Relaxed structures: W2Se3Te

One point defect at a time was put into W2Se3Te: Se-on-Te antisite; W-on-Te antisite. The perfect cell has 24 atoms. Its lattice was held, and the atoms relaxed.

W2Se3Te (P3m1), relaxed in rev-vdW-DF2 (VASP):
{"group": "P3m1", "cell": {"a": 3.359, "c": 13.349}, "sites": [["Se", "1b", "1/3", "2/3", 0.1154], ["Se", "1c", "2/3", "1/3", 0.6296], ["Se", "1c", "2/3", "1/3", 0.8793], ["Te", "1b", "1/3", "2/3", 0.382], ["W", "1b", "1/3", "2/3", 0.7544], ["W", "1c", "2/3", "1/3", 0.2393]]}

A neutral Se-on-Te antisite in W2Se3Te (P3m1), 24-atom cell, relaxed in rev-vdW-DF2 (VASP):
{"group": "P3m1", "cell": {"a": 6.718, "c": 13.349}, "sites": [["Se", "1a", 0, 0, 0.633], ["Se", "1a", 0, 0, 0.8854], ["Se", "1c", "2/3", "1/3", 0.1211], ["Se", "1c", "2/3", "1/3", 0.3706], ["Se", "3d", 0.0011, 0.5006, 0.8822], ["Se", "3d", 0.1662, 0.3325, 0.3709], ["Se", "3d", 0.1668, 0.3337, 0.121], ["Te", "3d", 0.0001, 0.5, 0.6163], ["W", "1a", 0, 0, 0.2456], ["W", "1c", "2/3", "1/3", 0.7591], ["W", "3d", 0.0002, 0.5001, 0.2461], ["W", "3d", 0.1643, 0.3287, 0.7587]]}

A neutral W-on-Te antisite in W2Se3Te (P3m1), 24-atom cell, relaxed in rev-vdW-DF2 (VASP):
{"group": "P3m1", "cell": {"a": 6.718, "c": 13.349}, "sites": [["Se", "1a", 0, 0, 0.8943], ["Se", "1c", "2/3", "1/3", 0.123], ["Se", "1c", "2/3", "1/3", 0.3733], ["Se", "3d", 0.0035, 0.5017, 0.8797], ["Se", "3d", 0.165, 0.33, 0.373], ["Se", "3d", 0.1676, 0.3351, 0.1229], ["Te", "3d", 0.5014, 0.0028, 0.6149], ["W", "1a", 0, 0, 0.2465], ["W", "1a", 0, 0, 0.6185], ["W", "1c", "2/3", "1/3", 0.7596], ["W", "3d", 0.15, 0.2999, 0.7557], ["W", "3d", 0.5003, 0.0006, 0.2487]]}
